Relaxed structures: Ga4Al2N3P3

In Ga4Al2N3P3, one Al atom in 8 (site 1 of 2) was replaced by Si or Zn. All runs used one cell of 48 atoms, in which the atoms and the lattice relaxed.

Si substituting for Al (site 1 of 2) in Ga4Al2N3P3 (P2), 1 in 8, relaxed in PBEsol:
{"group": "C2", "cell": {"a": 15.668, "b": 9.827, "c": 10.542, "beta": 116.47}, "sites": [["Al", "2b", 0, 0.2209, 0.5], ["Al", "4c", 0.1222, 0.5329, 0.7492], ["Al", "4c", 0.1251, 0.0279, 0.7487], ["Al", "4c", 0.2495, 0.2196, 0.9973], ["Ga", "4c", 0.0002, 0.7266, 0.8346], ["Ga", "4c", 0.0011, 0.2276, 0.8323], ["Ga", "4c", 0.1215, 0.5227, 0.4121], ["Ga", "4c", 0.1242, 0.0213, 0.4179], ["Ga", "4c", 0.1263, 0.5192, 0.0838], ["Ga", "4c", 0.1269, 0.0211, 0.0843], ["Ga", "4c", 0.2471, 0.2321, 0.3318], ["Ga", "4c", 0.2495, 0.2289, 0.6691], ["N", "4c", 0.1118, 0.6316, 0.5777], ["N", "4c", 0.122, 0.1239, 0.5849], ["N", "4c", 0.1244, 0.1235, 0.2508], ["N", "4c", 0.1253, 0.6249, 0.2486], ["N", "4c", 0.1274, 0.6252, 0.9168], ["N", "4c", 0.1274, 0.1224, 0.9131], ["P", "2a", 0, 0.373, 0], ["P", "2a", 0, 0.8766, 0], ["P", "4c", 0.0016, 0.8692, 0.6628], ["P", "4c", 0.0026, 0.3738, 0.666], ["P", "4c", 0.2455, 0.378, 0.8328], ["P", "4c", 0.2472, 0.8724, 0.8355], ["P", "4c", 0.2489, 0.3771, 0.5018], ["Si", "2b", 0, 0.7256, 0.5]]}

Si substituting for Al (site 1 of 2) in Ga4Al2N3P3 (P2), 1 in 8, relaxed in r2SCAN:
{"group": "C2", "cell": {"a": 15.696, "b": 9.843, "c": 10.551, "beta": 116.5}, "sites": [["Al", "2b", 0, 0.2215, 0.5], ["Al", "4c", 0.1221, 0.5316, 0.7492], ["Al", "4c", 0.1252, 0.0272, 0.7487], ["Al", "4c", 0.2496, 0.2204, 0.9976], ["Ga", "4c", 0.0003, 0.7271, 0.8343], ["Ga", "4c", 0.0015, 0.2278, 0.8326], ["Ga", "4c", 0.1216, 0.5225, 0.4122], ["Ga", "4c", 0.1242, 0.021, 0.4182], ["Ga", "4c", 0.1261, 0.5194, 0.0834], ["Ga", "4c", 0.1268, 0.0207, 0.084], ["Ga", "4c", 0.2462, 0.2327, 0.3311], ["Ga", "4c", 0.2495, 0.2291, 0.6689], ["N", "4c", 0.1112, 0.6313, 0.5781], ["N", "4c", 0.1215, 0.1239, 0.5853], ["N", "4c", 0.1241, 0.1234, 0.2507], ["N", "4c", 0.1252, 0.6251, 0.2486], ["N", "4c", 0.1277, 0.6253, 0.9161], ["N", "4c", 0.128, 0.1225, 0.9129], ["P", "2a", 0, 0.3731, 0], ["P", "2a", 0, 0.8764, 0], ["P", "4c", 0.0014, 0.8692, 0.6624], ["P", "4c", 0.0022, 0.3738, 0.666], ["P", "4c", 0.2459, 0.3779, 0.8327], ["P", "4c", 0.2477, 0.8727, 0.8354], ["P", "4c", 0.249, 0.3772, 0.5017], ["Si", "2b", 0, 0.7252, 0.5]]}

Si substituting for Al (site 1 of 2) in Ga4Al2N3P3 (P2), 1 in 8, relaxed in HSE06:
{"group": "C2", "cell": {"a": 15.672, "b": 9.859, "c": 10.541, "beta": 116.52}, "sites": [["Al", "2b", 0, 0.2214, 0.5], ["Al", "4c", 0.1222, 0.5323, 0.7493], ["Al", "4c", 0.1252, 0.0278, 0.7488], ["Al", "4c", 0.2497, 0.2197, 0.9975], ["Ga", "4c", 0.0002, 0.7265, 0.8345], ["Ga", "4c", 0.0013, 0.227, 0.8323], ["Ga", "4c", 0.1217, 0.5233, 0.4124], ["Ga", "4c", 0.1242, 0.0218, 0.4182], ["Ga", "4c", 0.1261, 0.52, 0.0833], ["Ga", "4c", 0.1269, 0.0218, 0.0841], ["Ga", "4c", 0.2469, 0.2318, 0.3313], ["Ga", "4c", 0.2494, 0.2285, 0.6692], ["N", "4c", 0.1114, 0.6315, 0.578], ["N", "4c", 0.1217, 0.1239, 0.5852], ["N", "4c", 0.1245, 0.1235, 0.2511], ["N", "4c", 0.1253, 0.625, 0.2487], ["N", "4c", 0.1273, 0.6253, 0.916], ["N", "4c", 0.1278, 0.1225, 0.9128], ["P", "2a", 0, 0.3728, 0], ["P", "2a", 0, 0.8766, 0], ["P", "4c", 0.0015, 0.8689, 0.6624], ["P", "4c", 0.0024, 0.374, 0.666], ["P", "4c", 0.2457, 0.3778, 0.8329], ["P", "4c", 0.2474, 0.8726, 0.8357], ["P", "4c", 0.249, 0.3768, 0.5017], ["Si", "2b", 0, 0.7248, 0.5]]}

Zn substituting for Al (site 1 of 2) in Ga4Al2N3P3 (P2), 1 in 8, relaxed in PBEsol:
{"group": "C2", "cell": {"a": 15.643, "b": 9.998, "c": 10.359, "beta": 116.01}, "sites": [["Al", "2b", 0, 0.2217, 0.5], ["Al", "4c", 0.1259, 0.0311, 0.7505], ["Al", "4c", 0.1259, 0.5262, 0.7487], ["Al", "4c", 0.2487, 0.721, 0.9974], ["Ga", "4c", 0.0001, 0.7261, 0.8281], ["Ga", "4c", 0.0009, 0.2299, 0.8323], ["Ga", "4c", 0.124, 0.0216, 0.4165], ["Ga", "4c", 0.1258, 0.5191, 0.42], ["Ga", "4c", 0.1258, 0.5205, 0.0837], ["Ga", "4c", 0.1264, 0.0211, 0.0841], ["Ga", "4c", 0.2494, 0.73, 0.3324], ["Ga", "4c", 0.2495, 0.2265, 0.331], ["N", "4c", 0.123, 0.1275, 0.585], ["N", "4c", 0.1233, 0.126, 0.2484], ["N", "4c", 0.1245, 0.6252, 0.2508], ["N", "4c", 0.1268, 0.625, 0.9127], ["N", "4c", 0.1286, 0.1268, 0.9167], ["N", "4c", 0.1311, 0.6186, 0.5906], ["P", "2a", 0, 0.3766, 0], ["P", "2a", 0, 0.8765, 0], ["P", "4c", 0.0017, 0.3768, 0.6641], ["P", "4c", 0.003, 0.8795, 0.661], ["P", "4c", 0.2474, 0.8776, 0.8339], ["P", "4c", 0.2487, 0.8752, 0.5012], ["P", "4c", 0.2488, 0.3744, 0.8369], ["Zn", "2b", 0, 0.7138, 0.5]]}

Zn substituting for Al (site 1 of 2) in Ga4Al2N3P3 (P2), 1 in 8, relaxed in r2SCAN:
{"group": "C2", "cell": {"a": 15.672, "b": 10.005, "c": 10.38, "beta": 116.04}, "sites": [["Al", "2b", 0, 0.2227, 0.5], ["Al", "4c", 0.1261, 0.0306, 0.7506], ["Al", "4c", 0.1263, 0.5255, 0.7489], ["Al", "4c", 0.2487, 0.7217, 0.9975], ["Ga", "4c", 0.0003, 0.7255, 0.8285], ["Ga", "4c", 0.0009, 0.2304, 0.8322], ["Ga", "4c", 0.1242, 0.0216, 0.4168], ["Ga", "4c", 0.1258, 0.5189, 0.4206], ["Ga", "4c", 0.1259, 0.52, 0.0838], ["Ga", "4c", 0.1264, 0.021, 0.084], ["Ga", "4c", 0.2493, 0.7303, 0.3324], ["Ga", "4c", 0.2495, 0.2268, 0.3311], ["N", "4c", 0.1225, 0.1274, 0.5852], ["N", "4c", 0.1233, 0.1261, 0.2483], ["N", "4c", 0.1244, 0.625, 0.2508], ["N", "4c", 0.1273, 0.6248, 0.9126], ["N", "4c", 0.1291, 0.1268, 0.9165], ["N", "4c", 0.1316, 0.6183, 0.5916], ["P", "2a", 0, 0.3765, 0], ["P", "2a", 0, 0.8764, 0], ["P", "4c", 0.0017, 0.377, 0.6643], ["P", "4c", 0.0028, 0.88, 0.6626], ["P", "4c", 0.2476, 0.8775, 0.8338], ["P", "4c", 0.2487, 0.875, 0.5012], ["P", "4c", 0.2492, 0.3742, 0.8369], ["Zn", "2b", 0, 0.7156, 0.5]]}

Zn substituting for Al (site 1 of 2) in Ga4Al2N3P3 (P2), 1 in 8, relaxed in HSE06:
{"group": "C2", "cell": {"a": 15.675, "b": 9.995, "c": 10.408, "beta": 116.12}, "sites": [["Al", "2b", 0, 0.2226, 0.5], ["Al", "4c", 0.1259, 0.0306, 0.7508], ["Al", "4c", 0.1263, 0.5257, 0.749], ["Al", "4c", 0.2487, 0.7218, 0.9972], ["Ga", "4c", 0.0002, 0.7273, 0.8284], ["Ga", "4c", 0.001, 0.2303, 0.8323], ["Ga", "4c", 0.1237, 0.0216, 0.4165], ["Ga", "4c", 0.1258, 0.521, 0.0837], ["Ga", "4c", 0.126, 0.5193, 0.4208], ["Ga", "4c", 0.1262, 0.0209, 0.0838], ["Ga", "4c", 0.2493, 0.2263, 0.3306], ["Ga", "4c", 0.2494, 0.7301, 0.3324], ["N", "4c", 0.1227, 0.1273, 0.5854], ["N", "4c", 0.1231, 0.1257, 0.2481], ["N", "4c", 0.1245, 0.6252, 0.2509], ["N", "4c", 0.1273, 0.6249, 0.9125], ["N", "4c", 0.1291, 0.1266, 0.9167], ["N", "4c", 0.1323, 0.6173, 0.5923], ["P", "2a", 0, 0.3765, 0], ["P", "2a", 0, 0.8756, 0], ["P", "4c", 0.0018, 0.3768, 0.6641], ["P", "4c", 0.0032, 0.8801, 0.6629], ["P", "4c", 0.2477, 0.8776, 0.834], ["P", "4c", 0.2485, 0.8746, 0.5014], ["P", "4c", 0.249, 0.3738, 0.8371], ["Zn", "2b", 0, 0.7156, 0.5]]}
